Relaxed structures: InBP2

Biaxial strain was applied to InBP2 in the (001) plane. Positive strain is tensile. Indices refer to the conventional cell of the ordered crystal (P-4m2). The atoms and the rest of the lattice relaxed, so that the only stress is the imposed one.

InBP2 (P-4m2), +1% biaxial strain in the (001) plane, relaxed in PBE (GPAW):
{"group": "P-4m2", "cell": {"a": 3.63, "c": 5.553}, "sites": [["B", "1a", 0, 0, 0], ["In", "1c", 0.5, 0.5, 0.5], ["P", "2g", 0, 0.5, 0.1891]]}

InBP2 (P-4m2), +2% biaxial strain in the (001) plane, relaxed in PBE (GPAW):
{"group": "P-4m2", "cell": {"a": 3.666, "c": 5.515}, "sites": [["B", "1a", 0, 0, 0], ["In", "1c", 0.5, 0.5, 0.5], ["P", "2g", 0, 0.5, 0.1896]]}

InBP2 (P-4m2), +3% biaxial strain in the (001) plane, relaxed in PBE (GPAW):
{"group": "P-4m2", "cell": {"a": 3.702, "c": 5.477}, "sites": [["B", "1a", 0, 0, 0], ["In", "1c", 0.5, 0.5, 0.5], ["P", "2g", 0, 0.5, 0.19]]}

InBP2 (P-4m2), +3% biaxial strain in the (001) plane, other dimensions held, relaxed in PBE (GPAW):
{"group": "P-4m2", "cell": {"a": 3.702, "c": 5.589}, "sites": [["B", "1a", 0, 0, 0], ["In", "1c", 0.5, 0.5, 0.5], ["P", "2g", 0, 0.5, 0.1904]]}
